Crystal record: HfTaSe2S2 (Pm)

This crystal was derived from HfTaSe4 (P2/m; itself made from HfSe2 by substitution) by making a 1 + 1 superlattice of Se and S (100) planes ({0001} on the underlying hexagonal axes).

PBE+D3(BJ): plane-wave DFT (VASP), gave the structure

Computing times, on virtual CPUs of a shared server
Method | k-points | One run
PBE+D3(BJ) (VASP) | 11×6×6 | not given
r2SCAN (GPAW) | 11×6×6 | 6 min on 8 CPUs
One run is the wall time to compute the 6-atom cell from scratch, at fixed geometry with those k-points, plus any analysis of its bands, orbitals and charges, which differs between methods.

The density of states is a broadened average over interpolated bands, and can be 20% or more from the value at the Fermi level itself. The formation energy's elemental references include the S8 molecule.

Property | PBE+D3(BJ)
Formation energy (eV/atom) | −1.215
Volume per atom (Å³) | 21.08
Density of states within 0.4 eV of E_F (states/eV per atom) | 0.35

It has no band gap in PBE+D3(BJ).

The crystal is monoclinic (Pm). Its primitive cell in POSCAR format:
HfTaSe2S2
1.0
-3.5011 0 0
0 0.0133 -5.9314
0 -6.0901 0.0036
S Se Hf Ta
2 2 1 1
Direct
0.5 0.7393 0.1757
0 0.7433 0.6579
0 0.2702 0.3374
0.5 0.271 0.829
0 0.9845 0.9998
0.5 0.9917 0.5003